Relaxed structures: PtCo3Si4

In PtCo3Si4, one Co atom in 12 (12-fold site) was replaced by Pd or Au. All runs used one cell of 32 atoms, in which the atoms and the lattice relaxed.

Pd substituting for Co (12-fold site) in PtCo3Si4 (Amm2), 1 in 12, spin-polarized, relaxed in PBEsol:
32
Lattice="3.2419 6.1151 -0.0005 -3.2419 6.1151 -0.0005 0 -0.0006 9.6905" pbc="T T T"
Si -1.621 4.575 0.682
Si 1.621 4.841 0.731
Si -1.621 7.536 0.703
Si 1.621 7.541 0.742
Pt 0.123 3.131 1.625
Co -3.089 6.044 1.601
Co -0.153 6.044 1.601
Pt -0.123 9.246 1.625
Pd 1.621 7.573 3.236
Co -1.621 4.407 3.289
Co 1.621 4.8 3.278
Co -1.621 7.621 3.265
Si -3.078 6.022 4.001
Si -0.164 6.022 4.001
Si 0.12 3.134 4.127
Si -0.12 9.249 4.127
Si -1.621 7.749 5.519
Si -1.621 4.323 5.613
Si 1.621 4.626 5.59
Si 1.621 7.781 5.758
Co 0.149 3.077 6.456
Pt -3.126 6.105 6.486
Pt -0.116 6.105 6.486
Co -0.149 9.193 6.456
Co -1.621 4.369 8.082
Co 1.621 4.666 8.121
Co -1.621 7.745 8.126
Co 1.621 7.675 8.121
Si 0.043 3.061 8.846
Si -0.043 9.176 8.845
Si -3.184 6.118 8.946
Si -0.058 6.118 8.946

Au substituting for Co (12-fold site) in PtCo3Si4 (Amm2), 1 in 12, spin-polarized, relaxed in PBEsol:
32
Lattice="3.2297 6.193 0.0011 -3.2297 6.193 0.0011 0 0.0021 9.6821" pbc="T T T"
Si -1.615 4.627 0.677
Si 1.615 4.91 0.726
Si -1.615 7.629 0.713
Si 1.615 7.647 0.702
Pt 0.13 3.18 1.621
Co -3.07 6.114 1.605
Co -0.16 6.114 1.605
Pt -0.13 9.373 1.622
Au 1.615 7.656 3.24
Co -1.615 4.426 3.287
Co 1.615 4.877 3.276
Co -1.615 7.732 3.262
Si -3.008 6.058 4
Si -0.221 6.058 4
Si 0.168 3.216 4.131
Si -0.168 9.409 4.132
Si -1.615 7.841 5.51
Si -1.615 4.349 5.627
Si 1.615 4.717 5.608
Si 1.615 7.892 5.802
Co 0.173 3.113 6.45
Pt -3.106 6.189 6.475
Pt -0.124 6.189 6.475
Co -0.173 9.306 6.451
Co -1.615 4.413 8.067
Co 1.615 4.751 8.111
Co -1.615 7.814 8.128
Co 1.615 7.805 8.112
Si 0.067 3.109 8.831
Si -0.067 9.302 8.832
Si -3.171 6.198 8.937
Si -0.059 6.198 8.937
